Relaxed structures: Ga2AlP3

In Ga2AlP3, a fraction x of the Ga atoms was replaced by Sc. Every composition used one cell of 12 atoms with 4 of these sites, and the atoms and the lattice relaxed.

Ga2AlP3 (C222), relaxed in HSE06 (VASP):
{"group": "C222", "cell": {"a": 5.464, "b": 16.401, "c": 5.464}, "sites": [["Al", "4g", 0, 0.1667, 0], ["Ga", "2b", 0, 0.5, 0], ["Ga", "2d", 0, 0, 0.5], ["Ga", "4h", 0, 0.3335, 0.5], ["P", "4k", 0.25, 0.25, 0.2497], ["P", "8l", 0.2497, 0.0834, 0.7504]]}

ScGa3Al2P6 (C222), relaxed in PBEsol (VASP):
{"group": "C222", "cell": {"a": 5.523, "b": 16.625, "c": 5.524}, "sites": [["Al", "4h", 0, 0.1699, 0.5], ["Ga", "2c", 0, 0.5, 0.5], ["Ga", "4g", 0, 0.3322, 0], ["P", "4k", 0.25, 0.25, 0.7563], ["P", "8l", 0.2391, 0.4118, 0.2627], ["Sc", "2a", 0, 0, 0]]}

ScGa3Al2P6 (C222), relaxed in r2SCAN (VASP):
{"group": "C222", "cell": {"a": 5.537, "b": 16.672, "c": 5.54}, "sites": [["Al", "4h", 0, 0.1698, 0.5], ["Ga", "2c", 0, 0.5, 0.5], ["Ga", "4g", 0, 0.3318, 0], ["P", "4k", 0.25, 0.25, 0.7551], ["P", "8l", 0.2389, 0.4114, 0.2635], ["Sc", "2a", 0, 0, 0]]}

ScGaAlP3 (C222), relaxed in PBEsol (VASP):
{"group": "C222", "cell": {"a": 5.536, "b": 16.831, "c": 5.669}, "sites": [["Al", "4h", 0, 0.1621, 0.5], ["Ga", "2a", 0, 0, 0], ["Ga", "2c", 0, 0.5, 0.5], ["P", "4k", 0.25, 0.25, 0.7203], ["P", "8l", 0.2419, 0.0791, 0.2559], ["Sc", "4g", 0, 0.3322, 0]]}

ScGaAlP3 (C222), relaxed in r2SCAN (VASP):
{"group": "C222", "cell": {"a": 5.578, "b": 16.864, "c": 5.684}, "sites": [["Al", "4h", 0, 0.1626, 0.5], ["Ga", "2a", 0, 0, 0], ["Ga", "2c", 0, 0.5, 0.5], ["P", "4k", 0.25, 0.25, 0.7197], ["P", "8l", 0.2399, 0.0791, 0.2573], ["Sc", "4g", 0, 0.3329, 0]]}

Sc3GaAl2P6 (C222), unstable to distortion according to a learned potential, relaxed in PBEsol (VASP):
{"group": "C222", "cell": {"a": 6.353, "b": 11.955, "c": 6.24}, "sites": [["Al", "4g", 0, 0.151, 0], ["Ga", "2d", 0, 0, 0.5], ["P", "4k", 0.25, 0.25, 0.1908], ["P", "8l", 0.2338, 0.0973, 0.7216], ["Sc", "2b", 0, 0.5, 0], ["Sc", "4h", 0, 0.2621, 0.5]]}

Sc3GaAl2P6 (C222), unstable to distortion according to a learned potential, relaxed in r2SCAN (VASP):
{"group": "C222", "cell": {"a": 6.364, "b": 12.386, "c": 6.247}, "sites": [["Al", "4g", 0, 0.1559, 0], ["Ga", "2d", 0, 0, 0.5], ["P", "4k", 0.25, 0.25, 0.191], ["P", "8l", 0.2289, 0.0971, 0.7238], ["Sc", "2b", 0, 0.5, 0], ["Sc", "4h", 0, 0.2696, 0.5]]}

Sc2AlP3 (C222), relaxed in PBEsol (VASP):
{"group": "C222", "cell": {"a": 5.73, "b": 16.974, "c": 5.855}, "sites": [["Al", "4h", 0, 0.1699, 0.5], ["P", "4k", 0.25, 0.25, 0.7275], ["P", "8l", 0.2378, 0.0885, 0.26], ["Sc", "2a", 0, 0, 0], ["Sc", "2c", 0, 0.5, 0.5], ["Sc", "4g", 0, 0.3314, 0]]}

Sc2AlP3 (C222), relaxed in r2SCAN (VASP):
{"group": "C222", "cell": {"a": 5.759, "b": 17.166, "c": 5.868}, "sites": [["Al", "4h", 0, 0.1699, 0.5], ["P", "4k", 0.25, 0.25, 0.7251], ["P", "8l", 0.2368, 0.0889, 0.2606], ["Sc", "2a", 0, 0, 0], ["Sc", "2c", 0, 0.5, 0.5], ["Sc", "4g", 0, 0.3309, 0]]}
